Relaxed structures: MgAl5

In MgAl5, every Al atom was replaced by Si, Zn or Sn. Each began in the structure of MgAl5, and the atoms and the lattice relaxed within its symmetry.

MgAl5 (P-6m2), relaxed in r2SCAN (our DFT code):
{"group": "P-6m2", "cell": {"a": 2.869, "c": 14.189}, "sites": [["Al", "1d", "1/3", "2/3", 0.5], ["Al", "2g", 0, 0, 0.3371], ["Al", "2h", "1/3", "2/3", 0.1749], ["Mg", "1a", 0, 0, 0]]}

MgAl5 (P-6m2), relaxed in PBEsol (our DFT code):
{"group": "P-6m2", "cell": {"a": 2.884, "c": 14.282}, "sites": [["Al", "1d", "1/3", "2/3", 0.5], ["Al", "2g", 0, 0, 0.3369], ["Al", "2h", "1/3", "2/3", 0.1745], ["Mg", "1a", 0, 0, 0]]}

MgAl5 (P-6m2), relaxed in PBEsol+D3 (GPAW):
{"group": "P-6m2", "cell": {"a": 2.864, "c": 14.149}, "sites": [["Al", "1d", "1/3", "2/3", 0.5], ["Al", "2g", 0, 0, 0.3362], ["Al", "2h", "1/3", "2/3", 0.1737], ["Mg", "1a", 0, 0, 0]]}

MgAl5 (P-6m2), relaxed in mBEEF (VASP):
{"group": "P-6m2", "cell": {"a": 2.888, "c": 14.166}, "sites": [["Al", "1d", "1/3", "2/3", 0.5], ["Al", "2g", 0, 0, 0.3367], ["Al", "2h", "1/3", "2/3", 0.1743], ["Mg", "1a", 0, 0, 0]]}

MgAl5 (P-6m2), relaxed in r2SCAN+rVV10 (VASP):
{"group": "P-6m2", "cell": {"a": 2.862, "c": 14.156}, "sites": [["Al", "1d", "1/3", "2/3", 0.5], ["Al", "2g", 0, 0, 0.337], ["Al", "2h", "1/3", "2/3", 0.1747], ["Mg", "1a", 0, 0, 0]]}

MgAl5 (P-6m2), relaxed in HSE06 (our DFT code):
{"group": "P-6m2", "cell": {"a": 2.908, "c": 14.195}, "sites": [["Al", "1d", "1/3", "2/3", 0.5], ["Al", "2g", 0, 0, 0.3367], ["Al", "2h", "1/3", "2/3", 0.1754], ["Mg", "1a", 0, 0, 0]]}

MgSi5 (P-6m2), unstable to distortion according to a learned potential, relaxed in PBEsol (our DFT code):
{"group": "P-6m2", "cell": {"a": 2.849, "c": 12.933}, "sites": [["Mg", "1a", 0, 0, 0], ["Si", "1d", "1/3", "2/3", 0.5], ["Si", "2g", 0, 0, 0.3391], ["Si", "2h", "1/3", "2/3", 0.1797]]}

MgSi5 (P-6m2), unstable to distortion according to a learned potential, relaxed in PBEsol+D3 (GPAW):
{"group": "P-6m2", "cell": {"a": 2.825, "c": 12.846}, "sites": [["Mg", "1a", 0, 0, 0], ["Si", "1d", "1/3", "2/3", 0.5], ["Si", "2g", 0, 0, 0.3387], ["Si", "2h", "1/3", "2/3", 0.1787]]}

MgSi5 (P-6m2), unstable to distortion according to a learned potential, relaxed in mBEEF (VASP):
{"group": "P-6m2", "cell": {"a": 2.832, "c": 12.741}, "sites": [["Mg", "1a", 0, 0, 0], ["Si", "1d", "1/3", "2/3", 0.5], ["Si", "2g", 0, 0, 0.338], ["Si", "2h", "1/3", "2/3", 0.1791]]}

MgSi5 (P-6m2), unstable to distortion according to a learned potential, relaxed in r2SCAN+rVV10 (VASP):
{"group": "P-6m2", "cell": {"a": 2.843, "c": 12.851}, "sites": [["Mg", "1a", 0, 0, 0], ["Si", "1d", "1/3", "2/3", 0.5], ["Si", "2g", 0, 0, 0.3385], ["Si", "2h", "1/3", "2/3", 0.1794]]}

MgSi5 (P-6m2), unstable to distortion according to a learned potential, relaxed in HSE06 (our DFT code):
{"group": "P-6m2", "cell": {"a": 2.853, "c": 13.02}, "sites": [["Mg", "1a", 0, 0, 0], ["Si", "1d", "1/3", "2/3", 0.5], ["Si", "2g", 0, 0, 0.3365], ["Si", "2h", "1/3", "2/3", 0.1784]]}

MgZn5 (P-6m2), relaxed in r2SCAN (our DFT code):
{"group": "P-6m2", "cell": {"a": 2.86, "c": 12.975}, "sites": [["Mg", "1a", 0, 0, 0], ["Zn", "1d", "1/3", "2/3", 0.5], ["Zn", "2g", 0, 0, 0.3394], ["Zn", "2h", "1/3", "2/3", 0.1781]]}

MgZn5 (P-6m2), relaxed in PBEsol (our DFT code):
{"group": "P-6m2", "cell": {"a": 2.85, "c": 12.938}, "sites": [["Mg", "1a", 0, 0, 0], ["Zn", "1d", "1/3", "2/3", 0.5], ["Zn", "2g", 0, 0, 0.3396], ["Zn", "2h", "1/3", "2/3", 0.1786]]}

MgZn5 (P-6m2), relaxed in PBEsol+D3 (GPAW):
{"group": "P-6m2", "cell": {"a": 2.807, "c": 12.762}, "sites": [["Mg", "1a", 0, 0, 0], ["Zn", "1d", "1/3", "2/3", 0.5], ["Zn", "2g", 0, 0, 0.3395], ["Zn", "2h", "1/3", "2/3", 0.1782]]}

MgZn5 (P-6m2), relaxed in mBEEF (VASP):
{"group": "P-6m2", "cell": {"a": 2.892, "c": 13.1}, "sites": [["Mg", "1a", 0, 0, 0], ["Zn", "1d", "1/3", "2/3", 0.5], ["Zn", "2g", 0, 0, 0.3436], ["Zn", "2h", "1/3", "2/3", 0.181]]}

MgZn5 (P-6m2), relaxed in r2SCAN+rVV10 (VASP):
{"group": "P-6m2", "cell": {"a": 2.848, "c": 12.958}, "sites": [["Mg", "1a", 0, 0, 0], ["Zn", "1d", "1/3", "2/3", 0.5], ["Zn", "2g", 0, 0, 0.3393], ["Zn", "2h", "1/3", "2/3", 0.1778]]}

MgZn5 (P-6m2), relaxed in HSE06 (our DFT code):
{"group": "P-6m2", "cell": {"a": 2.939, "c": 12.956}, "sites": [["Mg", "1a", 0, 0, 0], ["Zn", "1d", "1/3", "2/3", 0.5], ["Zn", "2g", 0, 0, 0.3392], ["Zn", "2h", "1/3", "2/3", 0.178]]}

MgSn5 (P-6m2), unstable to distortion according to a learned potential, relaxed in r2SCAN (our DFT code):
{"group": "P-6m2", "cell": {"a": 3.331, "c": 16.324}, "sites": [["Mg", "1a", 0, 0, 0], ["Sn", "1d", "1/3", "2/3", 0.5], ["Sn", "2g", 0, 0, 0.3264], ["Sn", "2h", "1/3", "2/3", 0.1517]]}

MgSn5 (P-6m2), unstable to distortion according to a learned potential, relaxed in PBEsol (our DFT code):
{"group": "P-6m2", "cell": {"a": 3.31, "c": 16.134}, "sites": [["Mg", "1a", 0, 0, 0], ["Sn", "1d", "1/3", "2/3", 0.5], ["Sn", "2g", 0, 0, 0.3273], ["Sn", "2h", "1/3", "2/3", 0.1544]]}

MgSn5 (P-6m2), unstable to distortion according to a learned potential, relaxed in PBEsol+D3 (GPAW):
{"group": "P-6m2", "cell": {"a": 3.279, "c": 16.003}, "sites": [["Mg", "1a", 0, 0, 0], ["Sn", "1d", "1/3", "2/3", 0.5], ["Sn", "2g", 0, 0, 0.3274], ["Sn", "2h", "1/3", "2/3", 0.1544]]}

MgSn5 (P-6m2), unstable to distortion according to a learned potential, relaxed in mBEEF (VASP):
{"group": "P-6m2", "cell": {"a": 3.299, "c": 16.199}, "sites": [["Mg", "1a", 0, 0, 0], ["Sn", "1d", "1/3", "2/3", 0.5], ["Sn", "2g", 0, 0, 0.3263], ["Sn", "2h", "1/3", "2/3", 0.1533]]}

MgSn5 (P-6m2), unstable to distortion according to a learned potential, relaxed in r2SCAN+rVV10 (VASP):
{"group": "P-6m2", "cell": {"a": 3.309, "c": 16.238}, "sites": [["Mg", "1a", 0, 0, 0], ["Sn", "1d", "1/3", "2/3", 0.5], ["Sn", "2g", 0, 0, 0.3268], ["Sn", "2h", "1/3", "2/3", 0.1528]]}

MgSn5 (P-6m2), unstable to distortion according to a learned potential, relaxed in HSE06 (our DFT code):
{"group": "P-6m2", "cell": {"a": 3.341, "c": 16.18}, "sites": [["Mg", "1a", 0, 0, 0], ["Sn", "1d", "1/3", "2/3", 0.5], ["Sn", "2g", 0, 0, 0.3276], ["Sn", "2h", "1/3", "2/3", 0.154]]}

MgZn5 (P-6m2), held on the lattice of MgAl5, relaxed in r2SCAN (our DFT code):
{"group": "P-6m2", "cell": {"a": 2.869, "c": 14.188}, "sites": [["Mg", "1a", 0, 0, 0], ["Zn", "1d", "1/3", "2/3", 0.5], ["Zn", "2g", 0, 0, 0.3418], ["Zn", "2h", "1/3", "2/3", 0.1828]]}

MgZn5 (P-6m2), held on the lattice of MgAl5, relaxed in PBEsol (our DFT code):
{"group": "P-6m2", "cell": {"a": 2.885, "c": 14.28}, "sites": [["Mg", "1a", 0, 0, 0], ["Zn", "1d", "1/3", "2/3", 0.5], ["Zn", "2g", 0, 0, 0.3437], ["Zn", "2h", "1/3", "2/3", 0.1858]]}

MgZn5 (P-6m2), held on the lattice of MgAl5, relaxed in PBEsol+D3 (GPAW):
{"group": "P-6m2", "cell": {"a": 2.864, "c": 14.156}, "sites": [["Mg", "1a", 0, 0, 0], ["Zn", "1d", "1/3", "2/3", 0.5], ["Zn", "2g", 0, 0, 0.3448], ["Zn", "2h", "1/3", "2/3", 0.1869]]}

MgZn5 (P-6m2), held on the lattice of MgAl5, relaxed in mBEEF (VASP):
{"group": "P-6m2", "cell": {"a": 2.888, "c": 14.17}, "sites": [["Mg", "1a", 0, 0, 0], ["Zn", "1d", "1/3", "2/3", 0.5], ["Zn", "2g", 0, 0, 0.3343], ["Zn", "2h", "1/3", "2/3", 0.176]]}

MgZn5 (P-6m2), held on the lattice of MgAl5, relaxed in r2SCAN+rVV10 (VASP):
{"group": "P-6m2", "cell": {"a": 2.862, "c": 14.153}, "sites": [["Mg", "1a", 0, 0, 0], ["Zn", "1d", "1/3", "2/3", 0.5], ["Zn", "2g", 0, 0, 0.3414], ["Zn", "2h", "1/3", "2/3", 0.1823]]}

MgZn5 (P-6m2), held on the lattice of MgAl5, relaxed in HSE06 (our DFT code):
{"group": "P-6m2", "cell": {"a": 2.908, "c": 14.195}, "sites": [["Mg", "1a", 0, 0, 0], ["Zn", "1d", "1/3", "2/3", 0.5], ["Zn", "2g", 0, 0, 0.3419], ["Zn", "2h", "1/3", "2/3", 0.1819]]}
